Relaxed structures: Rb2Sn2O3

The amount of Bi in Rb2Sn2O3 was varied, by putting it in place of one Sn atom in cells of 28 and 14 atoms. In each cell the atoms and the lattice relaxed.

Rb2Sn2O3 (R-3m), relaxed in AM05 (SIESTA):
{"group": "R-3m", "cell": {"a": 6.229, "c": 14.994}, "sites": [["O", "9d", 0, 0.5, 0.5], ["Rb", "3a", 0, 0, 0], ["Rb", "3b", 0, 0, 0.5], ["Sn", "6c", 0, 0, 0.2376]]}

Bi substituting for Sn in Rb2Sn2O3 (R-3m), 12.5% Bi, spin-polarized, relaxed in r2SCAN (VASP):
{"group": "R3m", "cell": {"a": 12.251, "c": 15.033}, "sites": [["Bi", "3a", 0, 0, 0.2441], ["O", "9b", 0.0836, 0.1671, 0.1641], ["O", "9b", 0.1668, 0.0834, 0.8329], ["O", "18c", 0.0002, 0.2496, 0.5005], ["Rb", "3a", 0, 0, 0.0015], ["Rb", "3a", 0, 0, 0.5038], ["Rb", "9b", 0.1671, 0.3341, 0.8322], ["Rb", "9b", 0.169, 0.3381, 0.3332], ["Sn", "3a", 0, 0, 0.7637], ["Sn", "9b", 0.167, 0.3341, 0.57], ["Sn", "9b", 0.169, 0.3381, 0.0954]]}

Bi substituting for Sn in Rb2Sn2O3 (R-3m), 12.5% Bi, spin-polarized, relaxed in PBEsol (VASP):
{"group": "R3m", "cell": {"a": 12.227, "c": 14.76}, "sites": [["Bi", "3a", 0, 0, 0.2459], ["O", "9b", 0.0835, 0.1669, 0.1651], ["O", "9b", 0.1668, 0.0834, 0.833], ["O", "18c", 0.0001, 0.2496, 0.5002], ["Rb", "3a", 0, 0, 0.0011], ["Rb", "3a", 0, 0, 0.5032], ["Rb", "9b", 0.1668, 0.3336, 0.8324], ["Rb", "9b", 0.1692, 0.3384, 0.3331], ["Sn", "3a", 0, 0, 0.7617], ["Sn", "9b", 0.167, 0.334, 0.5718], ["Sn", "9b", 0.1688, 0.3375, 0.0935]]}

Bi substituting for Sn in Rb2Sn2O3 (R-3m), 12.5% Bi, spin-polarized, relaxed in AM05 (SIESTA):
{"group": "R3m", "cell": {"a": 12.471, "c": 14.921}, "sites": [["Bi", "3a", 0, 0, 0.2438], ["O", "9b", 0.0838, 0.1676, 0.1612], ["O", "9b", 0.1673, 0.0837, 0.8318], ["O", "18c", 0.084, 0.4173, 0.169], ["Rb", "3a", 0, 0, 0.0013], ["Rb", "3a", 0, 0, 0.5056], ["Rb", "9b", 0.1676, 0.3353, 0.8319], ["Rb", "9b", 0.1685, 0.3369, 0.3332], ["Sn", "3a", 0, 0, 0.7618], ["Sn", "9b", 0.1675, 0.335, 0.5721], ["Sn", "9b", 0.1703, 0.3406, 0.0941]]}

Bi substituting for Sn in Rb2Sn2O3 (R-3m), 25% Bi, spin-polarized, relaxed in r2SCAN (VASP):
14
Lattice="-5.2978 0 -3.0587 0 0 6.1173 -1.7659 9.9547 -3.0587" pbc="T T T"
Bi -5.298 3.71 -3.059
Rb -5.298 7.492 -3.059
O -4.42 2.482 -1.538
O -2.647 7.437 -1.533
Sn -3.532 1.433 0
O -1.756 2.482 0
Rb -3.532 4.994 0
O -5.302 7.437 0
Sn -3.532 8.485 0
O -4.42 2.482 1.538
O -2.647 7.437 1.533
Rb -1.766 2.483 3.059
Sn -1.766 6.357 3.059
Rb -1.766 9.949 3.059

Bi substituting for Sn in Rb2Sn2O3 (R-3m), 25% Bi, spin-polarized, relaxed in PBEsol (VASP) (doubtful):
14
Lattice="-5.2881 0 -3.0531 0 0 6.1062 -1.7627 9.7718 -3.0531" pbc="T T T"
Bi -5.288 3.654 -3.053
Rb -5.288 7.366 -3.053
O -4.412 2.443 -1.535
O -2.642 7.3 -1.53
Sn -3.525 1.374 0
O -1.753 2.443 0
Rb -3.525 4.905 0
O -5.292 7.3 0
Sn -3.525 8.362 0
O -4.412 2.443 1.535
O -2.642 7.3 1.53
Rb -1.763 2.43 3.053
Sn -1.763 6.212 3.053
Rb -1.763 9.759 3.053

Bi substituting for Sn in Rb2Sn2O3 (R-3m), 25% Bi, spin-polarized, relaxed in AM05 (SIESTA) (doubtful):
14
Lattice="-5.3849 0 -3.1089 0 0 6.2179 -1.795 9.8362 -3.1089" pbc="T T T"
Bi -5.385 3.704 -3.109
Rb -5.385 7.425 -3.109
O -4.493 2.45 -1.564
O -2.691 7.344 -1.557
Rb 0 0.003 0
Sn -3.59 1.384 0
O -1.784 2.45 0
Rb -3.59 4.926 0
O -5.388 7.344 0
Sn -3.59 8.414 0
O -4.493 2.45 1.564
O -2.691 7.344 1.557
Rb -1.795 2.451 3.109
Sn -1.795 6.247 3.109
